Computed properties of Cd4SSe2Te (I-4m2)

This crystal was built from Pb4SSe2Te (I-4m2; itself made from PbSe by substitution) by replacing Pb by Cd.

Method
Structure relaxed by r2SCAN in the program VASP. Also run on that structure: TPSS (VASP). Relaxed separately: PBEsol (VASP) and the machine-learned potential PET-MAD-S 1.6.

Computing times, on virtual CPUs of a shared Intel Xeon server
Method | k-points | One run
r2SCAN (VASP) | 8×8×8 | not given
r2SCAN (GPAW) | 8×8×8 | 3.8 min on 8 CPUs
PBEsol (VASP) | 8×8×8 | not given
TPSS (VASP) | 8×8×8 | not given
MGGAC (VASP) | 8×8×8 | not given
PET-MAD-S 1.6 | n/a | under 1 s on 1 CPU
One run is the wall time to compute the 8-atom cell from scratch, at fixed geometry with those k-points, plus any analysis of its bands, orbitals and charges, which differs between methods.

A machine-learned potential finds that this structure, once disturbed, distorts and gains at least 58 meV per atom. The formation energy's elemental references include the S8 molecule. The density of states is a broadened average over interpolated bands, and can be 20% or more from the value at the Fermi level itself.

Structure
The crystal is tetragonal (I-4m2). Its primitive cell in extended XYZ format, in Å:
8
Lattice="7.0362 0.0027 0 2.3285 -6.6398 0 -4.6824 3.3186 -4.0708" pbc="T T T"
S 3.518 0.001 -2.035
Se 0 0 0
Se 1.164 -3.32 -2.035
Te 4.682 -3.319 0
Cd 2.252 -1.596 0
Cd 1.273 1.593 -2.035
Cd 7.113 -5.041 0
Cd 5.764 -1.59 -2.035

Properties
Method | Formation energy (eV/atom) | Volume per atom (Å³) | Density of states at E_F (states/eV per atom)
r2SCAN | −0.558 | 23.78 | 0.20
PBEsol | −0.392 | 23.02 | 0.32
PET-MAD-S 1.6 | −0.581 | 23.63 | n/a
TPSS | n/a | n/a | 0.27

It has no band gap in r2SCAN, and the states at the Fermi level are mainly Se p and Te p.

Stability
At 0 K, PET-MAD-S 1.6 finds a vibration that is very soft or unstable.